Relaxed structures: Pb2SnS2Se

In Pb2SnS2Se, every Sn atom was replaced by Mg, Ge or Cd. Each began in the structure of Pb2SnS2Se, and the atoms and the lattice relaxed within its symmetry.

Pb2GeS2Se (I4/mmm), unstable to distortion according to a learned potential, relaxed in PBEsol (VASP):
{"group": "I4/mmm", "cell": {"a": 4.09, "c": 17.446}, "sites": [["Ge", "2a", 0, 0, 0], ["Pb", "4e", 0, 0, 0.3321], ["S", "4e", 0, 0, 0.1533], ["Se", "2b", 0, 0, 0.5]]}

Pb2GeS2Se (I4/mmm), held on the lattice of Pb2SnS2Se, relaxed in r2SCAN (VASP):
{"group": "I4/mmm", "cell": {"a": 4.232, "c": 17.961}, "sites": [["Ge", "2a", 0, 0, 0], ["Pb", "4e", 0, 0, 0.3355], ["S", "4e", 0, 0, 0.1527], ["Se", "2b", 0, 0, 0.5]]}

Pb2GeS2Se (I4/mmm), held on the lattice of Pb2SnS2Se, relaxed in PBEsol (VASP):
{"group": "I4/mmm", "cell": {"a": 4.177, "c": 17.742}, "sites": [["Ge", "2a", 0, 0, 0], ["Pb", "4e", 0, 0, 0.3338], ["S", "4e", 0, 0, 0.1534], ["Se", "2b", 0, 0, 0.5]]}
